Relaxed structures: Al2SeS

In Al2SeS, one S atom in 12 (site 2 of 4) was replaced by As or Br. All runs used one cell of 48 atoms, in which the atoms and the lattice relaxed.

As substituting for S (site 2 of 4) in Al2SeS (P3m1), 1 in 12, spin-polarized, relaxed in r2SCAN+D3(BJ) (VASP):
{"group": "P31m", "cell": {"a": 6.351, "c": 32.065}, "sites": [["Al", "1a", 0, 0, 0.0775], ["Al", "1a", 0, 0, 0.1578], ["Al", "1a", 0, 0, 0.5873], ["Al", "1a", 0, 0, 0.6675], ["Al", "2b", "1/3", "2/3", 0.0773], ["Al", "2b", "1/3", "2/3", 0.1576], ["Al", "2b", "1/3", "2/3", 0.5875], ["Al", "2b", "1/3", "2/3", 0.6678], ["Al", "3c", 0, 0.6473, 0.8348], ["Al", "3c", 0, 0.6604, 0.9157], ["Al", "3c", 0, 0.6667, 0.4167], ["Al", "3c", 0, 0.6667, 0.3364], ["As", "1a", 0, 0, 0.8077], ["S", "1a", 0, 0, 0.9441], ["S", "2b", "1/3", "2/3", 0.8034], ["S", "2b", "1/3", "2/3", 0.9477], ["S", "3c", 0, 0.6664, 0.5566], ["S", "3c", 0, 0.667, 0.0466], ["Se", "1a", 0, 0, 0.2998], ["Se", "1a", 0, 0, 0.4533], ["Se", "2b", "1/3", "2/3", 0.2998], ["Se", "2b", "1/3", "2/3", 0.4533], ["Se", "3c", 0, 0.6664, 0.1943], ["Se", "3c", 0, 0.6676, 0.7043]]}

As substituting for S (site 2 of 4) in Al2SeS (P3m1), 1 in 12, spin-polarized, relaxed in PBE+D3(BJ) (VASP):
{"group": "P31m", "cell": {"a": 6.335, "c": 31.786}, "sites": [["Al", "1a", 0, 0, 0.0772], ["Al", "1a", 0, 0, 0.158], ["Al", "1a", 0, 0, 0.5872], ["Al", "1a", 0, 0, 0.6678], ["Al", "2b", "1/3", "2/3", 0.0771], ["Al", "2b", "1/3", "2/3", 0.1579], ["Al", "2b", "1/3", "2/3", 0.5875], ["Al", "2b", "1/3", "2/3", 0.6683], ["Al", "3c", 0, 0.6478, 0.8343], ["Al", "3c", 0, 0.6597, 0.9156], ["Al", "3c", 0, 0.6667, 0.4169], ["Al", "3c", 0, 0.6667, 0.3362], ["As", "1a", 0, 0, 0.8052], ["S", "1a", 0, 0, 0.9448], ["S", "2b", "1/3", "2/3", 0.8019], ["S", "2b", "1/3", "2/3", 0.9489], ["S", "3c", 0, 0.6662, 0.5554], ["S", "3c", 0, 0.6669, 0.0453], ["Se", "1a", 0, 0, 0.2982], ["Se", "1a", 0, 0, 0.4549], ["Se", "2b", "1/3", "2/3", 0.2982], ["Se", "2b", "1/3", "2/3", 0.4549], ["Se", "3c", 0, 0.6666, 0.1959], ["Se", "3c", 0, 0.6681, 0.706]]}

Br substituting for S (site 2 of 4) in Al2SeS (P3m1), 1 in 12, spin-polarized, relaxed in r2SCAN+D3(BJ) (VASP):
{"group": "P31m", "cell": {"a": 6.317, "c": 32.336}, "sites": [["Al", "1a", 0, 0, 0.0788], ["Al", "1a", 0, 0, 0.1584], ["Al", "1a", 0, 0, 0.5853], ["Al", "1a", 0, 0, 0.6648], ["Al", "2b", "1/3", "2/3", 0.0787], ["Al", "2b", "1/3", "2/3", 0.1583], ["Al", "2b", "1/3", "2/3", 0.5854], ["Al", "2b", "1/3", "2/3", 0.665], ["Al", "3c", 0, 0.6262, 0.8401], ["Al", "3c", 0, 0.6627, 0.9182], ["Al", "3c", 0, 0.6667, 0.4156], ["Al", "3c", 0, 0.6667, 0.3361], ["Br", "1a", 0, 0, 0.8032], ["S", "1a", 0, 0, 0.9469], ["S", "2b", "1/3", "2/3", 0.8032], ["S", "2b", "1/3", "2/3", 0.9495], ["S", "3c", 0, 0.6665, 0.5546], ["S", "3c", 0, 0.6669, 0.0479], ["Se", "1a", 0, 0, 0.2995], ["Se", "1a", 0, 0, 0.4523], ["Se", "2b", "1/3", "2/3", 0.2995], ["Se", "2b", "1/3", "2/3", 0.4523], ["Se", "3c", 0, 0.6666, 0.195], ["Se", "3c", 0, 0.6668, 0.7017]]}

Br substituting for S (site 2 of 4) in Al2SeS (P3m1), 1 in 12, spin-polarized, relaxed in PBE+D3(BJ) (VASP):
{"group": "P31m", "cell": {"a": 6.299, "c": 32.105}, "sites": [["Al", "1a", 0, 0, 0.0788], ["Al", "1a", 0, 0, 0.1587], ["Al", "1a", 0, 0, 0.585], ["Al", "1a", 0, 0, 0.6649], ["Al", "2b", "1/3", "2/3", 0.0787], ["Al", "2b", "1/3", "2/3", 0.1586], ["Al", "2b", "1/3", "2/3", 0.5851], ["Al", "2b", "1/3", "2/3", 0.665], ["Al", "3c", 0, 0.6246, 0.8399], ["Al", "3c", 0, 0.6623, 0.9184], ["Al", "3c", 0, 0.6667, 0.4156], ["Al", "3c", 0, 0.6667, 0.3357], ["Br", "1a", 0, 0, 0.8027], ["S", "1a", 0, 0, 0.948], ["S", "2b", "1/3", "2/3", 0.8017], ["S", "2b", "1/3", "2/3", 0.9508], ["S", "3c", 0, 0.6666, 0.5532], ["S", "3c", 0, 0.667, 0.0468], ["Se", "1a", 0, 0, 0.2978], ["Se", "1a", 0, 0, 0.4535], ["Se", "2b", "1/3", "2/3", 0.2978], ["Se", "2b", "1/3", "2/3", 0.4535], ["Se", "3c", 0, 0.6665, 0.1966], ["Se", "3c", 0, 0.6668, 0.703]]}
